Relaxed structures: Li4Ag2ZnGe

A uniaxial stress strained Li4Ag2ZnGe along [0001]. Positive strain is tensile. The atoms and the rest of the lattice relaxed, so that the only stress is the imposed one.

Li4Ag2ZnGe (R3m), -0.75% uniaxial strain along [0001], relaxed in PBEsol (VASP):
{"group": "R3m", "cell": {"a": 4.38, "c": 21.252}, "sites": [["Ag", "3a", 0, 0, 0.3753], ["Ag", "3a", 0, 0, 0.8738], ["Ge", "3a", 0, 0, 0.5008], ["Li", "3a", 0, 0, 0.1261], ["Li", "3a", 0, 0, 0.2484], ["Li", "3a", 0, 0, 0.6249], ["Li", "3a", 0, 0, 0.7513], ["Zn", "3a", 0, 0, 0.9994]]}

Li4Ag2ZnGe (R3m), +0.75% uniaxial strain along [0001], relaxed in PBEsol (VASP):
{"group": "R3m", "cell": {"a": 4.367, "c": 21.573}, "sites": [["Ag", "3a", 0, 0, 0.126], ["Ag", "3a", 0, 0, 0.6246], ["Ge", "3a", 0, 0, 0.4995], ["Li", "3a", 0, 0, 0.2481], ["Li", "3a", 0, 0, 0.3753], ["Li", "3a", 0, 0, 0.7515], ["Li", "3a", 0, 0, 0.8739], ["Zn", "3a", 0, 0, 0.0009]]}

Li4Ag2ZnGe (R3m), +1.5% uniaxial strain along [0001], relaxed in PBEsol (VASP):
{"group": "R3m", "cell": {"a": 4.361, "c": 21.733}, "sites": [["Ag", "3a", 0, 0, 0.126], ["Ag", "3a", 0, 0, 0.6246], ["Ge", "3a", 0, 0, 0.4996], ["Li", "3a", 0, 0, 0.2478], ["Li", "3a", 0, 0, 0.3755], ["Li", "3a", 0, 0, 0.7515], ["Li", "3a", 0, 0, 0.8739], ["Zn", "3a", 0, 0, 0.0011]]}

Li4Ag2ZnGe (R3m), +1.5% uniaxial strain along [0001], other dimensions held, relaxed in PBEsol (VASP):
{"group": "R3m", "cell": {"a": 4.374, "c": 21.733}, "sites": [["Ag", "3a", 0, 0, 0.126], ["Ag", "3a", 0, 0, 0.6246], ["Ge", "3a", 0, 0, 0.4996], ["Li", "3a", 0, 0, 0.2479], ["Li", "3a", 0, 0, 0.3754], ["Li", "3a", 0, 0, 0.7515], ["Li", "3a", 0, 0, 0.8739], ["Zn", "3a", 0, 0, 0.001]]}
